Relaxed structures: TaWS2Se2

In TaWS2Se2, every Ta atom was replaced by V or Sn. Each began in the structure of TaWS2Se2, and the atoms and the lattice relaxed within its symmetry.

TaWS2Se2 (P-6m2), relaxed in PBE+D3(BJ) (VASP):
{"group": "P-6m2", "cell": {"a": 3.283, "c": 12.414}, "sites": [["S", "2g", 0, 0, 0.3767], ["Se", "2h", "1/3", "2/3", 0.1396], ["Ta", "1a", 0, 0, 0], ["W", "1d", "1/3", "2/3", 0.5]]}

TaWS2Se2 (P-6m2), relaxed in LDA (GPAW):
{"group": "P-6m2", "cell": {"a": 3.25, "c": 12.367}, "sites": [["S", "2g", 0, 0, 0.3774], ["Se", "2h", "1/3", "2/3", 0.1386], ["Ta", "1a", 0, 0, 0], ["W", "1d", "1/3", "2/3", 0.5]]}

TaWS2Se2 (P-6m2), relaxed in rev-vdW-DF2 (CP2K):
{"group": "P-6m2", "cell": {"a": 3.311, "c": 12.764}, "sites": [["S", "2g", 0, 0, 0.3798], ["Se", "2h", "1/3", "2/3", 0.1359], ["Ta", "1a", 0, 0, 0], ["W", "1d", "1/3", "2/3", 0.5]]}

SnWS2Se2 (P-6m2), relaxed in LDA (GPAW):
{"group": "P-6m2", "cell": {"a": 3.268, "c": 13.054}, "sites": [["S", "2g", 0, 0, 0.3844], ["Se", "2h", "1/3", "2/3", 0.1528], ["Sn", "1a", 0, 0, 0], ["W", "1d", "1/3", "2/3", 0.5]]}

SnWS2Se2 (P-6m2), relaxed in rev-vdW-DF2 (CP2K):
{"group": "P-6m2", "cell": {"a": 3.338, "c": 13.522}, "sites": [["S", "2g", 0, 0, 0.3872], ["Se", "2h", "1/3", "2/3", 0.1557], ["Sn", "1a", 0, 0, 0], ["W", "1d", "1/3", "2/3", 0.5]]}

VWS2Se2 (P-6m2), held on the lattice of TaWS2Se2, spin-polarized, relaxed in PBE+D3(BJ) (VASP):
{"group": "P-6m2", "cell": {"a": 3.283, "c": 12.414}, "sites": [["S", "2g", 0, 0, 0.3766], ["Se", "2h", "1/3", "2/3", 0.1291], ["V", "1a", 0, 0, 0], ["W", "1d", "1/3", "2/3", 0.5]]}
